Magnetic moments of TmNiIn3Al (I4mm)

The starting structure is that of YNiGa3Ge (I4mm), with Y replaced by Tm, Ga replaced by In, and Ge replaced by Al.

VASP relaxed the atoms and the lattice in PBE, with PBE PAW potentials (Al, Ni_pv, In_d, Tm_3), a 520 eV cutoff, Gaussian smearing of 0.1 eV and 6×6×6 k-points along the computed cell's own vectors. The spins are collinear and spin–orbit coupling is left out, so no moment has an orbital part. An atom's moment is the part within a sphere round it, so the atoms' moments needn't add up to the cell's.

Computing times, on virtual CPUs of a shared server
Method | k-points | Work | Runs | Total CPU time
PBE (VASP) | 6×6×6 | 1 cell of 12 atoms, relaxed | 7 | 12 h
A total includes any relaxation, mostly from another method's geometry, and further runs for band edges, spin states, other properties or references, whose cells and meshes can differ.

The 4f electrons of Tm are frozen in the core, as in Tm³⁺, so no computed moment includes theirs. By Hund's rules the free ion has 7 μB, from spin and orbit together, and a crystal's field can lower that. The PBE formation energy is against the pure elements, each relaxed by the same method, and has no fitted corrections. In a test on known compounds, such values lay typically 0.05 eV per atom from measured enthalpies, and over 0.18 in one case of ten. It doesn't show whether the crystal is stable against other compounds.

The crystal is tetragonal, I4mm (No. 107), with a = 4.458 Å, c = 25.573 Å. These and the sites are of the conventional cell, and the computed one has 12 atoms.

Element | Site | Position | Spin moment in PBE, without the 4f electrons of Tm (μB)
Al | 2a | 0, 0, 0.3517 | 0.00
Al | 2a | 0, 0, 0.6279 | 0.00
Ni | 2a | 0, 0, 0.9956 | 0.00
Ni | 2a | 0, 0, 0.7156 | 0.00
In | 4b | 0, 1/2, 0.2627 | 0.00
In | 4b | 0, 1/2, 0.0569 | 0.00
In | 4b | 0, 1/2, 0.4389 | 0.00
Tm | 2a | 0, 0, 0.1569 | 0.00
Tm | 2a | 0, 0, 0.8522 | 0.00

Property | Method and value
Net spin moment of the 12-atom cell, without the 4f electrons of Tm | PBE gives 0.00 μB
Formation energy | PBE gives −0.278 eV/atom
Volume | PBE gives 21.18 Å³ per atom

In PBE the state given has no atom with a moment of 0.1 μB or more, and no gap or one of under 0.1 eV. Its spins started with sizes of 1.5 μB on Ni. The crystal was first relaxed from a start with parallel spins, and two other patterns of signs were then tried at that geometry. Both ended with much the same moments as the first. An order that wasn't tried may lie lower. The relaxation kept the symmetry of the atoms and their starting spins. Any distortions of under 0.02 Å were then averaged out.